Crystal record: KMn2As2O8 (R-3)

The starting structure is that of BaNi2As2O8 (R-3), with Ni replaced by Mn, and Ba replaced by K.

VASP relaxed the atoms and the lattice in PBE+U, with PBE PAW potentials (O, K_sv, Mn_pv, As), a 520 eV cutoff, Gaussian smearing of 0.05 eV, U = 3.9 eV on Mn d and 5×5×5 k-points along the computed cell's own vectors. r2SCAN was run once at that geometry, with no U, from the same starting spins. The spins are collinear and spin–orbit coupling is left out, so no moment has an orbital part. An atom's moment is the part within a sphere round it, so the atoms' moments needn't add up to the cell's. In a test, such moments on V to Ni lay typically 0.2 to 0.4 μB from measured ordered moments. In a test, a search of spin orders like the one below ended with antiparallel spins for three in four known antiferromagnets, and with parallel ones for seven in eight ferromagnets.

Computing times, on virtual CPUs of a shared Intel Xeon server
Method | k-points | Work | Runs | Total CPU time
PBE+U (VASP) | 5×5×5 | 1 cell of 13 atoms, relaxed | 7 | 3.7 h
r2SCAN (VASP) | 5×5×5 | 1 cell of 13 atoms, fixed geometry | 1 | 25 min
A total includes any relaxation, mostly from another method's geometry, and further runs for band edges, spin states, other properties or references, whose cells and meshes can differ.

A machine-learned potential finds that the relaxed structure, once disturbed, distorts and gains about 13 meV per atom or more. In a metal, r2SCAN tends to overstate moments. The PBE+U formation energy is against the pure elements, each relaxed by the same method but with no U on Mn. It includes the fitted corrections of Wang et al. (2021) that the Materials Project uses: −0.687 eV for each O and −1.668 eV for each Mn. In a test on known compounds, such values lay typically 0.05 eV per atom from measured enthalpies, and over 0.18 in one case of ten. It doesn't show whether the crystal is stable against other compounds.

The crystal is trigonal, R-3 (No. 148, hexagonal axes), with a = 5.123 Å, c = 27.015 Å. These and the sites are of the conventional cell, and the computed one has 13 atoms.

Element | Site | Position | Spin moment in PBE+U (μB) | Spin moment in r2SCAN (μB)
O | 6c | 0, 0, 0.1303 | 0.01 | 0.03
O | 18f | 0.0037, 0.3212, 0.0441 | −0.02 | 0.02
K | 3b | 0, 0, 1/2 | 0.00 | 0.00
Mn | 6c | 0, 0, 0.3323 | 4.36 | 4.18
As | 6c | 0, 0, 0.0688 | 0.04 | 0.04

Net spin moment of the 13-atom cell: PBE+U gives 9.00 μB, r2SCAN gives 9.00 μB
Formation energy: PBE+U gives −1.898 eV/atom
Volume: PBE+U gives 15.75 Å³ per atom

In PBE+U the state given has parallel spins, and no gap or one of under 0.1 eV. Its spins started with sizes of 5 μB on Mn. The crystal was first relaxed from a start with parallel spins, and two other patterns of signs were then tried at that geometry. The first state is the one given. The nearest other had antiparallel spins that cancel, and lay within 1 meV per atom of Mn of it, above or below. So small a difference leaves the true order open. The relaxation kept the symmetry of the atoms and their starting spins. Any distortions of under 0.02 Å were then averaged out.